Relaxed structures: In2Al3N5

In In2Al3N5, one In atom in 6 (site 2 of 2) was replaced by Ga, Er or Pb. All runs used one cell of 30 atoms, in which the atoms and the lattice relaxed.

In2Al3N5 (R3m), relaxed in PBEsol:
{"group": "R3m", "cell": {"a": 3.257, "c": 40.452}, "sites": [["Al", "3a", 0, 0, 0.2023], ["Al", "3a", 0, 0, 0.3998], ["Al", "3a", 0, 0, 0.597], ["In", "3a", 0, 0, 0.8007], ["In", "3a", 0, 0, 0.9981], ["N", "3a", 0, 0, 0.1564], ["N", "3a", 0, 0, 0.3538], ["N", "3a", 0, 0, 0.5503], ["N", "3a", 0, 0, 0.747], ["N", "3a", 0, 0, 0.9445]]}

Ga substituting for In (site 2 of 2) in In2Al3N5 (R3m), 1 in 6, relaxed in PBEsol:
30
Lattice="-0.0001 5.607 -0.0001 4.8557 2.8035 -0.0001 -1.6184 -0.9344 -13.35" pbc="T T T"
In -1.61 -0.93 -13.283
In -0.008 1.874 -13.291
In 1.619 4.663 -13.291
N -0.001 1.87 -11.12
N 3.239 1.87 -11.107
N 1.619 4.671 -11.12
Al 1.614 0.932 -10.547
Al 0.005 3.735 -10.544
Al 3.237 3.744 -10.544
N 1.607 0.928 -8.653
N 0.012 3.731 -8.651
N 3.237 3.752 -8.651
Al -0.017 -0.01 -8.058
Al 1.637 2.793 -8.058
Al 3.237 5.628 -8.058
N -0.107 -0.062 -6.191
N 1.726 2.742 -6.191
N 3.237 5.731 -6.191
In 0 1.869 -5.374
Ga 3.237 1.869 -5.407
In 1.619 4.672 -5.375
N 3.237 1.869 -3.392
N 0 1.87 -3.231
N 1.619 4.672 -3.231
Al 1.63 0.941 -2.715
Al -0.012 3.746 -2.715
Al 3.238 3.724 -2.716
N 1.63 0.941 -0.853
N -0.013 3.748 -0.853
N 3.239 3.722 -0.853

Er substituting for In (site 2 of 2) in In2Al3N5 (R3m), 1 in 6, spin-polarized, relaxed in PBEsol:
30
Lattice="0 5.6288 0 4.8746 2.8144 0.0001 -1.6251 -0.9382 -13.6139" pbc="T T T"
In 0.01 1.871 -13.522
In 3.24 1.87 -13.523
In 1.625 4.702 -13.522
N 3.248 1.875 -11.352
N 0.002 1.875 -11.35
N 1.625 4.692 -11.35
Al 1.625 0.938 -10.779
Al -0.001 3.753 -10.782
Al 3.25 3.752 -10.782
N 1.626 0.939 -8.888
N -0.002 3.753 -8.891
N 3.25 3.75 -8.891
Al 0.003 0.002 -8.296
Al 1.621 2.816 -8.296
Al 3.25 5.625 -8.296
N -0.015 -0.008 -6.43
N 1.639 2.806 -6.43
N 3.25 5.645 -6.43
In 0 1.876 -5.486
In 1.625 4.691 -5.486
Er 3.249 1.876 -5.413
N 0 1.876 -3.284
N 1.625 4.691 -3.284
N 3.25 1.876 -3.177
Al 1.631 0.941 -2.677
Al 3.25 3.746 -2.677
Al -0.005 3.756 -2.677
N 1.61 0.93 -0.815
N 0.015 3.743 -0.815
N 3.249 3.77 -0.815

Pb substituting for In (site 2 of 2) in In2Al3N5 (R3m), 1 in 6, relaxed in PBEsol:
30
Lattice="0 5.6513 0 4.8942 2.8257 0 -1.6315 -0.9419 -13.6283" pbc="T T T"
In 0.007 1.88 -13.537
In 3.256 1.88 -13.542
In 1.631 4.717 -13.537
N 0.002 1.883 -11.357
N 3.261 1.883 -11.364
N 1.631 4.712 -11.357
Al 1.634 0.943 -10.797
Al -0.003 3.769 -10.802
Al 3.263 3.764 -10.802
N 1.639 0.946 -8.9
N -0.007 3.772 -8.903
N 3.263 3.759 -8.903
Al 0.011 0.006 -8.323
Al 1.62 2.832 -8.323
Al 3.263 5.639 -8.323
N 0.052 0.03 -6.452
N 1.579 2.856 -6.452
N 3.263 5.591 -6.452
In 0 1.884 -5.458
Pb 3.263 1.884 -5.481
In 1.631 4.71 -5.458
N 0 1.883 -3.272
N 1.631 4.709 -3.272
N 3.263 1.884 -3.134
Al 1.621 0.936 -2.672
Al 0.01 3.761 -2.672
Al 3.262 3.779 -2.672
N 1.622 0.937 -0.81
N 0.01 3.76 -0.81
N 3.262 3.78 -0.81
